Relaxed structures: SnGeSSe3

In a sheet of SnGeSSe3, every Ge atom was replaced by Si or Hf. Each began in the structure of SnGeSSe3, and the atoms and the in-plane lattice relaxed within its symmetry.

A sheet of SnGeSSe3, relaxed in PBEsol (our DFT code):
6
Lattice="6.3225 0 0 0 3.6537 0 0 0 16.1116" pbc="T T F"
Se 2.016 0 6.501
Se 5.35 1.827 6.516
Ge 6.304 0 8.049
Sn 3.174 1.827 8.073
S 4.333 0 9.476
Se 0.952 1.827 9.593

A sheet of SnGeSSe3, relaxed in PW91 (GPAW):
6
Lattice="6.4217 0 0 0 3.7103 0 0 0 16.1116" pbc="T T F"
Se 2.052 0 6.493
Se 5.431 1.855 6.509
Ge 6.403 0 8.051
Sn 3.224 1.855 8.071
S 4.393 0 9.481
Se 0.973 1.855 9.604

A sheet of SnGeSSe3, relaxed in r2SCAN (our DFT code):
6
Lattice="6.3807 0 0 0 3.6842 0 0 0 16.1116" pbc="T T F"
Se 2.04 0 6.513
Se 5.394 1.842 6.531
Ge 6.361 0 8.051
Sn 3.203 1.842 8.069
S 4.363 0 9.463
Se 0.971 1.842 9.583

A sheet of SnSiSSe3, relaxed in PBEsol (our DFT code):
6
Lattice="6.2439 0 0 0 3.5978 0 0 0 16.0408" pbc="T T F"
Se 1.914 0 6.51
Se 5.33 1.799 6.533
Si 6.216 0 8.029
Sn 3.135 1.799 8.042
S 4.364 0 9.416
Se 0.896 1.799 9.522

A sheet of SnSiSSe3, relaxed in PW91 (GPAW):
6
Lattice="6.3308 0 0 0 3.6524 0 0 0 16.0408" pbc="T T F"
Se 1.942 0 6.503
Se 5.401 1.826 6.527
Si 6.301 0 8.032
Sn 3.179 1.826 8.039
S 4.42 0 9.419
Se 0.915 1.826 9.533

A sheet of SnSiSSe3, relaxed in r2SCAN (our DFT code):
6
Lattice="6.2953 0 0 0 3.6294 0 0 0 16.0408" pbc="T T F"
Se 1.941 0 6.519
Se 5.363 1.815 6.546
Si 6.266 0 8.032
Sn 3.16 1.815 8.038
S 4.385 0 9.404
Se 0.918 1.815 9.513

A sheet of SnHfSSe3, relaxed in PBEsol (our DFT code):
6
Lattice="6.5647 0 0 0 3.6808 0 0 0 16.2257" pbc="T T F"
Se 2.053 0 6.518
Se 5.59 1.84 6.545
Sn 3.316 1.84 7.999
Hf 6.523 0 8.273
S 4.362 0 9.519
Se 1.133 1.84 9.749

A sheet of SnHfSSe3, relaxed in PW91 (GPAW):
6
Lattice="6.6611 0 0 0 3.7398 0 0 0 16.2257" pbc="T T F"
Se 2.092 0 6.514
Se 5.666 1.87 6.538
Sn 3.365 1.87 8.005
Hf 6.618 0 8.268
S 4.436 0 9.524
Se 1.137 1.87 9.755

A sheet of SnHfSSe3, relaxed in r2SCAN (our DFT code):
6
Lattice="6.5789 0 0 0 3.7704 0 0 0 16.2257" pbc="T T F"
Se 2.151 0 6.544
Se 5.58 1.885 6.561
Sn 3.31 1.885 8.039
Hf 6.531 0 8.227
S 4.351 0 9.515
Se 1.102 1.885 9.718

A sheet of SnSiSSe3, held on the lattice of SnGeSSe3, relaxed in PBEsol (our DFT code):
6
Lattice="6.3222 0 0 0 3.654 0 0 0 16.1116" pbc="T T F"
Se 1.935 0 6.555
Se 5.4 1.827 6.57
Si 6.293 0 8.058
Sn 3.176 1.827 8.064
S 4.419 0 9.424
Se 0.906 1.827 9.538

A sheet of SnSiSSe3, held on the lattice of SnGeSSe3, relaxed in PW91 (GPAW):
6
Lattice="6.4223 0 0 0 3.7105 0 0 0 16.1116" pbc="T T F"
Se 1.967 0 6.548
Se 5.482 1.855 6.564
Si 6.39 0 8.061
Sn 3.226 1.855 8.061
S 4.485 0 9.426
Se 0.928 1.855 9.548

A sheet of SnSiSSe3, held on the lattice of SnGeSSe3, relaxed in r2SCAN (our DFT code):
6
Lattice="6.3809 0 0 0 3.684 0 0 0 16.1116" pbc="T T F"
Se 1.965 0 6.563
Se 5.438 1.842 6.582
Si 6.349 0 8.06
Sn 3.205 1.842 8.061
S 4.446 0 9.413
Se 0.93 1.842 9.53
